Computed properties of In3BPSb3 (R3m)

In3BPSb3 was modelled from In3GaAsSb3 (R3m; itself made from InSb by substitution) by replacing Ga by B, then replacing As by P.

Method
The geometry is from r2SCAN (500 eV cutoff) under symmetry constraints. Values from PBEsol and the machine-learned potential PET-OMat-S follow a separate relaxation.

Computing times, on virtual CPUs of a shared AMD EPYC server
Method | k-points | One run
r2SCAN | 10×10×10 | 3 min on 1 CPU
PBEsol | 10×10×10 | 1.8 min on 1 CPU
r2SCAN+SOC | 10×10×10 | 2.1 min on 4 CPUs
HSE06 | 8×8×8 | 50 s on 16 CPUs
PET-OMat-S | n/a | under 1 s on 1 CPU
One run is the wall time to compute the 8-atom cell from scratch, at fixed geometry with those k-points, plus any analysis of its bands, orbitals and charges, which differs between methods.

The formation energy's elemental references include orthorhombic P. The hardness isn't simulated, but is estimated as 0.151 times the shear modulus, by Teter's empirical rule. In tests on known covalent crystals, that was typically within 20% of the measured hardness, and at times 50% off. It leaves out the hardening of real samples by alloying, dopants and other defects.

Structure
The crystal is trigonal (R3m). Its primitive cell in POSCAR format:
In3BPSb3
1.0
-4.2895 0 0
2.1447 -3.7148 0
2.1447 1.2383 14.2888
B P In Sb
1 1 3 3
Direct
0.4939 0.7469 0.2408
0.8813 0.9406 0.8219
0.9997 0.9999 0.9996
0.51 0.255 0.7649
0.9903 0.4951 0.4854
0.3785 0.1893 0.5678
0.8586 0.4293 0.2879
0.3878 0.6939 0.0817

Stability
At 0 K, r2SCAN finds no imaginary vibration at the zone centre. In r2SCAN it is unstable against its elements.

Properties
Property | Method and value
Formation energy (eV/atom) | r2SCAN gives 0.075, PBEsol gives 0.201, PET-OMat-S gives 0.174
Volume per atom (Å³) | r2SCAN gives 28.46, PBEsol gives 27.89, PET-OMat-S gives 29.19
Bulk modulus (GPa) | PBEsol gives 54, PET-OMat-S gives 48
Vickers hardness estimate (GPa) | PBEsol gives 3.8, PET-OMat-S gives 3.2

It has no band gap in r2SCAN. It has none in HSE06 either.